Relaxed structures: Ga7N2P4As

In Ga7N2P4As, one P atom in 12 (site 1 of 4) was replaced by Si or Sb. All runs used one cell of 42 atoms, in which the atoms and the lattice relaxed.

Ga7N2P4As (Cm), relaxed in r2SCAN:
{"group": "Cm", "cell": {"a": 6.412, "b": 3.703, "c": 21.3, "beta": 95.77}, "sites": [["As", "2a", 0.3179, 0, 0.9539], ["Ga", "2a", 0.074, 0.5, 0.722], ["Ga", "2a", 0.1399, 0, 0.4196], ["Ga", "2a", 0.2169, 0.5, 0.1509], ["Ga", "2a", 0.2797, 0, 0.8389], ["Ga", "2a", 0.3568, 0.5, 0.5704], ["Ga", "2a", 0.4342, 0, 0.3025], ["Ga", "2a", 0.4999, 0.5, 0.0001], ["N", "2a", 0.1048, 0.5, 0.8144], ["N", "2a", 0.4648, 0, 0.3946], ["P", "2a", 0.0367, 0, 0.1102], ["P", "2a", 0.1768, 0, 0.5304], ["P", "2a", 0.2538, 0.5, 0.2612], ["P", "2a", 0.3937, 0.5, 0.6809]]}

Ga7N2P4As (Cm), relaxed in PBEsol:
{"group": "Cm", "cell": {"a": 6.392, "b": 3.691, "c": 21.314, "beta": 95.76}, "sites": [["As", "2a", 0.3177, 0, 0.9534], ["Ga", "2a", 0.0002, 0, 0.0008], ["Ga", "2a", 0.074, 0.5, 0.7219], ["Ga", "2a", 0.1398, 0, 0.4194], ["Ga", "2a", 0.2171, 0.5, 0.1515], ["Ga", "2a", 0.2793, 0, 0.8379], ["Ga", "2a", 0.3568, 0.5, 0.5704], ["Ga", "2a", 0.4344, 0, 0.303], ["N", "2a", 0.1048, 0.5, 0.8144], ["N", "2a", 0.4649, 0, 0.3949], ["P", "2a", 0.0367, 0, 0.1103], ["P", "2a", 0.1767, 0, 0.5301], ["P", "2a", 0.2538, 0.5, 0.2613], ["P", "2a", 0.3936, 0.5, 0.6806]]}

Ga7N2P4As (Cm), relaxed in r2SCAN+D3(BJ)+SOC:
{"group": "Cm", "cell": {"a": 6.382, "b": 3.685, "c": 21.219, "beta": 95.77}, "sites": [["As", "2a", 0.3179, 0, 0.9538], ["Ga", "2a", 0, 0, 0.0002], ["Ga", "2a", 0.074, 0.5, 0.7221], ["Ga", "2a", 0.1398, 0, 0.4195], ["Ga", "2a", 0.217, 0.5, 0.1509], ["Ga", "2a", 0.2796, 0, 0.8388], ["Ga", "2a", 0.3568, 0.5, 0.5705], ["Ga", "2a", 0.4342, 0, 0.3025], ["N", "2a", 0.1049, 0.5, 0.8146], ["N", "2a", 0.4649, 0, 0.3948], ["P", "2a", 0.0367, 0, 0.1101], ["P", "2a", 0.1768, 0, 0.5302], ["P", "2a", 0.2537, 0.5, 0.2611], ["P", "2a", 0.3936, 0.5, 0.6809]]}

Si substituting for P (site 1 of 4) in Ga7N2P4As (Cm), 1 in 12, relaxed in r2SCAN:
42
Lattice="-0.0017 6.402 0.0006 5.5418 3.1996 0.0013 -1.851 -1.0687 -21.3207" pbc="T T T"
Ga 1.842 5.332 -21.31
As -0.005 0 -20.298
As 1.844 3.196 -20.297
As 3.694 6.401 -20.297
Ga -0.008 0.003 -17.854
Ga 1.845 3.192 -17.854
Ga 3.698 6.404 -17.853
N 0 4.269 -17.334
N 3.688 4.268 -17.334
N 1.843 7.462 -17.334
Ga -0.001 4.268 -15.377
Ga 3.689 4.267 -15.376
Ga 1.843 7.464 -15.376
P -0.002 2.133 -14.505
P 3.692 2.132 -14.505
P 1.844 5.333 -14.499
Ga -0.002 2.132 -12.164
Ga 3.692 2.132 -12.163
Ga 1.843 5.333 -12.159
P -0.003 -0.001 -11.308
P 1.845 3.199 -11.308
P 3.692 6.4 -11.311
Ga -0.002 -0.001 -8.959
Ga 1.845 3.199 -8.959
Ga 3.692 6.401 -8.964
N -0.009 4.263 -8.432
N 3.692 4.273 -8.431
N 1.849 7.464 -8.431
Ga -0.011 4.263 -6.481
Ga 3.692 4.275 -6.48
Ga 1.852 7.463 -6.48
P 0.01 2.127 -5.591
P 3.693 2.146 -5.59
P 1.833 5.327 -5.59
Ga -0.003 2.133 -3.257
Ga 3.692 2.132 -3.256
Ga 1.845 5.334 -3.257
P -0.001 -0.001 -2.353
P 1.846 3.201 -2.352
Si 3.693 6.401 -2.323
Ga 0 0 -0.011
Ga 1.846 3.2 -0.011

Si substituting for P (site 1 of 4) in Ga7N2P4As (Cm), 1 in 12, relaxed in PBEsol:
42
Lattice="-0.0009 6.3828 0.0006 5.5264 3.1907 0.0012 -1.8457 -1.0656 -21.3184" pbc="T T T"
Ga 1.838 5.317 -21.313
As -0.007 0.001 -20.288
As 1.839 3.185 -20.288
As 3.685 6.383 -20.287
Ga -0.009 0.003 -17.842
Ga 1.84 3.182 -17.842
Ga 3.688 6.385 -17.841
N 0.002 4.256 -17.333
N 3.676 4.256 -17.332
N 1.839 7.439 -17.332
Ga 0 4.255 -15.375
Ga 3.679 4.255 -15.374
Ga 1.839 7.442 -15.374
P -0.002 2.126 -14.499
P 3.682 2.126 -14.498
P 1.839 5.317 -14.49
Ga -0.002 2.126 -12.163
Ga 3.682 2.127 -12.162
Ga 1.839 5.317 -12.156
P -0.003 -0.001 -11.303
P 1.84 3.189 -11.302
P 3.682 6.382 -11.307
Ga -0.002 -0.001 -8.954
Ga 1.84 3.19 -8.953
Ga 3.683 6.382 -8.96
N -0.009 4.251 -8.438
N 3.682 4.261 -8.437
N 1.845 7.442 -8.437
Ga -0.01 4.25 -6.485
Ga 3.683 4.264 -6.484
Ga 1.848 7.441 -6.484
P 0.011 2.12 -5.591
P 3.683 2.141 -5.59
P 1.828 5.311 -5.59
Ga -0.002 2.127 -3.26
Ga 3.683 2.127 -3.259
Ga 1.841 5.318 -3.26
P 1.841 3.191 -2.359
P -0.001 6.382 -2.359
Si 3.683 6.382 -2.328
Ga 0 0 -0.025
Ga 1.842 3.191 -0.024

Si substituting for P (site 1 of 4) in Ga7N2P4As (Cm), 1 in 12, relaxed in r2SCAN+D3(BJ)+SOC:
42
Lattice="0.0004 6.37 0.0002 5.5172 3.1854 0.0005 -1.8405 -1.0626 -21.2394" pbc="T T T"
Ga 1.838 5.308 -21.227
As -0.005 0.001 -20.218
As 1.838 3.18 -20.218
As 3.681 6.372 -20.217
Ga -0.007 0.003 -17.786
Ga 1.838 3.178 -17.785
Ga 3.683 6.373 -17.785
N 0.004 4.249 -17.273
N 3.673 4.249 -17.273
N 1.839 7.426 -17.273
Ga 0.002 4.248 -15.32
Ga 3.675 4.248 -15.32
Ga 1.839 7.428 -15.32
P 0 2.123 -14.45
P 3.677 2.123 -14.449
P 1.838 5.308 -14.443
Ga 0 2.123 -12.118
Ga 3.677 2.124 -12.118
Ga 1.838 5.308 -12.114
P -0.002 0 -11.263
P 1.838 3.184 -11.263
P 3.678 6.37 -11.267
Ga -0.002 0 -8.925
Ga 1.838 3.184 -8.924
Ga 3.678 6.37 -8.93
N -0.006 4.243 -8.404
N 3.677 4.253 -8.404
N 1.844 7.428 -8.404
Ga -0.008 4.242 -6.458
Ga 3.678 4.256 -6.458
Ga 1.847 7.427 -6.458
P 0.011 2.116 -5.569
P 3.678 2.137 -5.568
P 1.827 5.301 -5.568
Ga 0 2.124 -3.247
Ga 3.678 2.123 -3.247
Ga 1.84 5.309 -3.246
P 0 0 -2.341
P 1.839 3.185 -2.341
Si 3.678 6.37 -2.31
Ga 0 0 -0.011
Ga 1.839 3.185 -0.011

Si substituting for P (site 1 of 4) in Ga7N2P4As (Cm), 1 in 12, relaxed in HSE06:
42
Lattice="-0.0064 6.4059 0.002 5.5381 3.1974 0.0041 -1.8578 -1.0726 -21.405" pbc="T T T"
Ga 1.825 5.327 -21.386
As -0.01 0 -20.361
As 1.839 3.192 -20.359
As 3.688 6.402 -20.357
Ga -0.01 0.004 -17.901
Ga 1.843 3.19 -17.898
Ga 3.695 6.406 -17.897
N -0.008 4.268 -17.394
N 3.681 4.265 -17.392
N 1.833 7.465 -17.392
Ga -0.007 4.269 -15.433
Ga 3.683 4.266 -15.431
Ga 1.835 7.467 -15.431
P -0.009 2.131 -14.558
P 3.685 2.128 -14.556
P 1.835 5.332 -14.552
Ga -0.006 2.132 -12.212
Ga 3.687 2.129 -12.21
Ga 1.837 5.333 -12.206
P -0.005 -0.002 -11.351
P 3.684 6.4 -11.351
P 1.839 3.198 -11.349
Ga -0.003 -0.002 -9
Ga 1.841 3.199 -8.998
Ga 3.684 6.4 -9.002
N -0.016 4.264 -8.47
N 3.682 4.269 -8.468
N 1.838 7.464 -8.468
Ga -0.019 4.262 -6.521
Ga 3.683 4.271 -6.519
Ga 1.84 7.463 -6.519
P 0.003 2.125 -5.623
P 3.686 2.141 -5.621
P 1.825 5.327 -5.621
Ga -0.013 2.129 -3.286
Ga 3.681 2.125 -3.284
Ga 1.833 5.331 -3.285
P 1.836 3.198 -2.361
P -0.013 6.4 -2.361
Si 3.681 6.398 -2.323
Ga 1.838 3.198 -0.013
Ga 5.533 3.194 -0.011

Sb substituting for P (site 1 of 4) in Ga7N2P4As (Cm), 1 in 12, relaxed in r2SCAN:
42
Lattice="-0.0009 6.4578 0.0004 5.5913 3.2281 0.0008 -1.8661 -1.0774 -21.317" pbc="T T T"
Ga -0.003 2.151 -21.307
Ga 3.724 2.15 -21.307
Ga 1.86 5.379 -21.071
As -0.043 0.022 -20.277
As 1.861 3.18 -20.277
As 3.764 6.479 -20.276
Ga -0.03 0.016 -17.836
Ga 1.862 3.195 -17.836
Ga 3.754 6.473 -17.836
N -0.002 4.304 -17.319
N 3.724 4.304 -17.318
N 1.861 7.532 -17.318
Ga 0.001 4.306 -15.363
Ga 3.722 4.306 -15.363
Ga 1.861 7.529 -15.363
P -0.001 2.151 -14.505
P 3.726 2.152 -14.505
P 1.861 5.38 -14.499
Ga -0.002 2.152 -12.162
Ga 3.726 2.151 -12.161
Ga 1.862 5.38 -12.157
P -0.002 0 -11.321
P 1.862 3.227 -11.321
P 3.726 6.457 -11.325
Ga -0.001 0 -8.973
Ga 1.863 3.227 -8.973
Ga 3.727 6.457 -8.979
N -0.014 4.298 -8.448
N 3.726 4.318 -8.448
N 1.874 7.527 -8.448
Ga -0.005 4.303 -6.499
Ga 3.727 4.309 -6.498
Ga 1.867 7.531 -6.498
P 0.014 2.144 -5.631
P 3.727 2.168 -5.63
P 1.849 5.373 -5.631
Ga 0.136 2.073 -3.303
Ga 3.727 2.31 -3.303
Ga 1.725 5.301 -3.303
P 0 0 -2.352
P 1.863 3.229 -2.352
Sb 3.727 6.457 -2.305

Sb substituting for P (site 1 of 4) in Ga7N2P4As (Cm), 1 in 12, relaxed in PBEsol:
42
Lattice="-0.0007 6.4355 0.0006 5.5723 3.2172 0.0012 -1.8609 -1.0744 -21.3315" pbc="T T T"
Ga 1.853 5.36 -21.082
As -0.05 0.024 -20.279
As 1.853 3.162 -20.278
As 3.757 6.459 -20.278
Ga -0.024 0.011 -17.829
Ga 1.855 3.192 -17.828
Ga 3.732 6.446 -17.828
N 0.002 4.292 -17.332
N 3.706 4.292 -17.331
N 1.854 7.499 -17.331
Ga 0.002 4.292 -15.372
Ga 3.707 4.292 -15.371
Ga 1.855 7.501 -15.371
P -0.002 2.144 -14.511
P 3.713 2.144 -14.51
P 1.854 5.361 -14.498
Ga -0.002 2.144 -12.172
Ga 3.713 2.144 -12.172
Ga 1.855 5.361 -12.163
P -0.003 0 -11.326
P 1.855 3.215 -11.325
P 3.714 6.435 -11.33
Ga -0.002 0 -8.977
Ga 1.856 3.216 -8.977
Ga 3.714 6.435 -8.983
N -0.013 4.283 -8.462
N 3.713 4.303 -8.462
N 1.867 7.5 -8.462
Ga -0.004 4.288 -6.515
Ga 3.714 4.294 -6.514
Ga 1.86 7.505 -6.514
P 0.013 2.138 -5.638
P 3.715 2.16 -5.637
P 1.844 5.355 -5.637
Ga 0.137 2.065 -3.32
Ga 3.714 2.303 -3.319
Ga 1.719 5.283 -3.319
P -0.001 0 -2.353
P 1.857 3.217 -2.353
Sb 3.714 6.435 -2.298
Ga 1.856 3.217 -0.001
Ga 5.572 3.217 -0.001

Sb substituting for P (site 1 of 4) in Ga7N2P4As (Cm), 1 in 12, relaxed in r2SCAN+D3(BJ)+SOC:
42
Lattice="-0.0003 6.4258 0.0004 5.5645 3.2126 0.0007 -1.8569 -1.0721 -21.2353" pbc="T T T"
Ga -0.002 2.141 -21.227
Ga 3.707 2.14 -21.227
Ga 1.852 5.353 -20.989
As -0.044 0.023 -20.196
As 1.852 3.163 -20.196
As 3.749 6.448 -20.195
Ga -0.024 0.012 -17.767
Ga 1.853 3.185 -17.766
Ga 3.731 6.438 -17.766
N 0.002 4.285 -17.257
N 3.704 4.286 -17.257
N 1.853 7.491 -17.257
Ga 0.002 4.285 -15.306
Ga 3.704 4.286 -15.305
Ga 1.853 7.491 -15.305
P -0.001 2.141 -14.449
P 3.708 2.142 -14.449
P 1.853 5.354 -14.44
Ga -0.001 2.141 -12.116
Ga 3.709 2.141 -12.116
Ga 1.853 5.354 -12.109
P -0.002 0 -11.275
P 1.854 3.211 -11.275
P 3.709 6.426 -11.28
Ga -0.002 0 -8.937
Ga 1.854 3.211 -8.937
Ga 3.71 6.426 -8.944
N -0.013 4.277 -8.42
N 3.709 4.296 -8.419
N 1.865 7.49 -8.419
Ga -0.005 4.281 -6.474
Ga 3.709 4.288 -6.474
Ga 1.858 7.494 -6.474
P 0.013 2.134 -5.608
P 3.709 2.157 -5.608
P 1.841 5.347 -5.608
Ga 0.137 2.062 -3.292
Ga 3.709 2.3 -3.291
Ga 1.717 5.275 -3.292
P 0 0 -2.341
P 1.854 3.213 -2.34
Sb 3.709 6.425 -2.294
